Relaxed structures: Cd2Zn2S3Se

A uniaxial stress strained Cd2Zn2S3Se along [0001]. Positive strain is tensile. Indices refer to the conventional cell of the ordered crystal (P3m1). The atoms and the rest of the lattice relaxed, so that the only stress is the imposed one.

Cd2Zn2S3Se (P3m1), +0.5% uniaxial strain along [0001], relaxed in PBEsol (Quantum ESPRESSO):
{"group": "P3m1", "cell": {"a": 3.986, "c": 13.24}, "sites": [["Cd", "1a", 0, 0, 0.9909], ["Cd", "1c", "2/3", "1/3", 0.2541], ["S", "1a", 0, 0, 0.3268], ["S", "1a", 0, 0, 0.8004], ["S", "1c", "2/3", "1/3", 0.0644], ["Se", "1b", "1/3", "2/3", 0.5636], ["Zn", "1a", 0, 0, 0.5013], ["Zn", "1b", "1/3", "2/3", 0.7486]]}

Cd2Zn2S3Se (P3m1), +1% uniaxial strain along [0001], relaxed in PBEsol (Quantum ESPRESSO):
{"group": "P3m1", "cell": {"a": 3.98, "c": 13.305}, "sites": [["Cd", "1a", 0, 0, 0.9906], ["Cd", "1c", "2/3", "1/3", 0.2538], ["S", "1a", 0, 0, 0.3272], ["S", "1a", 0, 0, 0.8006], ["S", "1c", "2/3", "1/3", 0.0647], ["Se", "1b", "1/3", "2/3", 0.5639], ["Zn", "1a", 0, 0, 0.501], ["Zn", "1b", "1/3", "2/3", 0.7483]]}

Cd2Zn2S3Se (P3m1), +1.5% uniaxial strain along [0001], relaxed in PBEsol (Quantum ESPRESSO):
{"group": "P3m1", "cell": {"a": 3.974, "c": 13.371}, "sites": [["Cd", "1a", 0, 0, 0.9903], ["Cd", "1c", "2/3", "1/3", 0.2534], ["S", "1a", 0, 0, 0.3275], ["S", "1a", 0, 0, 0.8009], ["S", "1c", "2/3", "1/3", 0.065], ["Se", "1b", "1/3", "2/3", 0.5642], ["Zn", "1a", 0, 0, 0.5008], ["Zn", "1b", "1/3", "2/3", 0.748]]}

Cd2Zn2S3Se (P3m1), +1.5% uniaxial strain along [0001], other dimensions held, relaxed in PBEsol (Quantum ESPRESSO):
{"group": "P3m1", "cell": {"a": 3.991, "c": 13.371}, "sites": [["Cd", "1a", 0, 0, 0.9907], ["Cd", "1c", "2/3", "1/3", 0.2537], ["S", "1a", 0, 0, 0.3271], ["S", "1a", 0, 0, 0.8009], ["S", "1c", "2/3", "1/3", 0.0647], ["Se", "1b", "1/3", "2/3", 0.5639], ["Zn", "1a", 0, 0, 0.5008], ["Zn", "1b", "1/3", "2/3", 0.7482]]}
